Crystal record: K5LiF6 (P-3m1)

K5LiF6 was modelled from Na5LiF6 (P-3m1; itself made from NaF by substitution) by replacing Na by K.

Method
The geometry is from PBE (Quantum ESPRESSO, 50 Ry cutoff) under symmetry constraints. Single-point runs followed with the hybrid HSE06@PBE (GPAW) and r2SCAN (VASP). Values from the machine-learned potential SevenNet-0 follow a separate relaxation.

Computing times, on virtual CPUs of a shared server
Method | k-points | One run
PBE (Quantum ESPRESSO) | 8×8×2 | 90 s on 6 CPUs
r2SCAN (VASP) | 8×8×2 | not given
HSE06@PBE (GPAW) | 5×5×1 | not given
SevenNet-0 | n/a | under 1 s on 1 CPU
One run is the wall time to compute the 12-atom cell from scratch, at fixed geometry with those k-points, plus any analysis of its bands, orbitals and charges, which differs between methods.

A machine-learned potential finds that this structure, once disturbed, distorts and gains at least 36 meV per atom.

Structure
{"space_group": "P-3m1 (No. 164)", "abc_angstrom": [3.68, 3.68, 18.285], "angles": [90, 90, 120], "sites": [["Li", "1b", 0, 0, 0.5], ["F", "2d", 0.6667, 0.3333, 0.0883], ["F", "2c", 0, 0, 0.2649], ["F", "2d", 0.3333, 0.6667, 0.4409], ["K", "1a", 0, 0, 0], ["K", "2d", 0.3333, 0.6667, 0.1766], ["K", "2d", 0.6667, 0.3333, 0.3531]]}

K has 6 F at 2.66 to 2.67 Å; Li has 6 F at 2.38 Å.

Stability
At 0 K, SevenNet-0 finds it unstable against strain.

Properties
Band gap (eV): PBE gives 5.93, HSE06@PBE gives 8.02, r2SCAN gives 6.61
Formation energy (eV/atom): PBE gives −2.681, SevenNet-0 gives −2.673
Volume per atom (Å³): PBE gives 17.87, SevenNet-0 gives 17.75
Harmonic-mean electron mass (m_e): PBE gives 0.568, r2SCAN gives 0.573

In PBE the gap is nearly direct; the valence edge is mainly F p; the conduction edge is mainly K s.